Crystal record: Hf3Te2SeH3I3 (Cm)

This crystal was modelled from HfTeHI (R3m) by replacing 33.3% of the Te by Se in an ordered pattern.

VASP relaxed the cell in HSE06+D3, with PBE PAW potentials (H, Se, Te_GW, I_GW, Hf_pv), a 520 eV cutoff, Gaussian smearing of 0.02 eV, 25% exact exchange screened at 0.2 1/Å, and energies, forces and stresses corrected to twice the k-points along each axis by r2SCAN's change. A copy was also relaxed with r2SCAN+D3(BJ) (our DFT code).

Computing times, on virtual CPUs of a shared AMD EPYC server
Method | k-points | One run
HSE06+D3 (VASP) | 2×2×2 | not given
r2SCAN+D3(BJ) (our DFT code) | 5×5×4 | 3.2 min on 1 CPU
r2SCAN (VASP) | 5×5×4 | not given
TASK (VASP) | 5×5×4 | not given
HSEsol (our DFT code) | 3×3×2 | 67 s on 2 CPUs
One run is the wall time to compute the 12-atom cell from scratch, at fixed geometry with those k-points, plus any analysis of its bands, orbitals and charges, which differs between methods. Semilocal runs correct the energies, forces and stresses of HSE06+D3 (VASP) for a coarse k-mesh, and a single run's time leaves them out.

Spin-orbit coupling is left out of the properties listed below, though the crystal holds I and Te. The formation energy's elemental references include the I2 molecule. HSE06+D3 (VASP): In tests on layered crystals, this functional mostly had a layer's own lattice within 1%, but put the layers 2 to 3% too far apart. The HSE06+D3 k-mesh is coarse, which can put its gap about 0.1 eV off.

The crystal is monoclinic (Cm). Its primitive cell in POSCAR format:
Hf3Te2SeH3I3
1.0
0.0001 6.3868 -0.0039
5.5312 -3.1933 -0.0039
-1.8364 -1.0603 -7.4248
H Se Te I Hf
3 1 2 3 3
Direct
0.6695 0.0039 0.0085
0.0039 0.6695 0.0085
0.3349 0.3349 0.008
0.5917 0.5917 0.7734
0.9142 0.2476 0.7404
0.2476 0.9142 0.7404
0.0907 0.4234 0.2722
0.4234 0.0907 0.2722
0.7581 0.7581 0.2789
0.9921 0.9921 0.9953
0.3381 0.6651 0.9953
0.6651 0.3381 0.9953

At 0 K, HSE06+D3 finds no imaginary vibration at the zone centre.

Property | Method and value
Band gap (eV) | HSE06+D3 gives 2.18, r2SCAN+D3(BJ) gives 1.80
Formation energy (eV/atom) | r2SCAN+D3(BJ) gives −1.028
Volume per atom (Å³) | HSE06+D3 gives 21.87, r2SCAN+D3(BJ) gives 22.09

In HSE06+D3 the gap is indirect.